Computed properties of Y2RuF2 (I4/mmm)

The starting structure is a calculated one from the Alexandria database (agm002920697).

How was it computed?
We optimised the atoms and lattice with plane-wave r2SCAN in VASP, keeping the symmetry. For comparison we relaxed it with PBEsol (GPAW) and the machine-learned potential PET-MAD-S 1.6.

Computing times, on virtual CPUs of a shared Intel Xeon server
Method | k-points | One run
r2SCAN (VASP) | 10×10×10 | not given
r2SCAN (GPAW) | 10×10×10 | 5.3 min on 8 CPUs
PBEsol (GPAW) | 10×10×10 | 4.4 min on 2 CPUs
PET-MAD-S 1.6 | n/a | under 1 s on 1 CPU
PBEsol+DMFT (w2dynamics) | 10×10×10 | not given
One run is the wall time to compute the 5-atom cell from scratch, at fixed geometry with those k-points, plus any analysis of its bands, orbitals and charges, which differs between methods. DMFT's k-points and times are for primitive cells, which can have fewer atoms, and one run covers its bands and all the iterations of its loop.

The density of states is a broadened average over interpolated bands, and can be 20% or more from the value at the Fermi level itself.

Where are the atoms?
The crystal is tetragonal (I4/mmm). Its primitive cell in JSON:
{"lattice_angstrom": [[-3.5256, 0.0, 0.0], [0.0, 3.5256, 0.0], [1.7628, -1.7628, -6.5364]], "species": ["F", "F", "Y", "Y", "Ru"], "fractional": [[0.75, 0.25, 0.5], [0.25, 0.75, 0.5], [0.6274, 0.6274, 0.2549], [0.3726, 0.3726, 0.7451], [0.0, 0.0, 0.0]]}

What is known of its stability?
At 0 K, PET-MAD-S 1.6 finds no imaginary vibration in a supercell of 80 atoms.

What does the calculation predict?
Formation energy (eV/atom): r2SCAN gives −2.511, PBEsol gives −2.270, PET-MAD-S 1.6 gives −2.507
Volume per atom (Å³): r2SCAN gives 16.25, PBEsol gives 15.77, PET-MAD-S 1.6 gives 16.18
Bulk modulus (GPa): PBEsol gives 119, PET-MAD-S 1.6 gives 117
Density of states at E_F (states/eV per atom): r2SCAN gives 0.20, PBEsol gives 0.22
Highest phonon at Γ (cm⁻¹): PBEsol gives 410, PET-MAD-S 1.6 gives 415

It has no band gap in r2SCAN. Dynamical mean-field theory (PBEsol+DMFT in w2dynamics; U = 4.8 eV and J = 0.62 eV on Ru d; a static U of 12 eV on F p) describes the paramagnet at 600 K. Such results depend on U and J, and some true Mott insulators stay metals. The paramagnet is a Fermi liquid. It has a mass enhancement of 1.0 and no large unscreened d moment.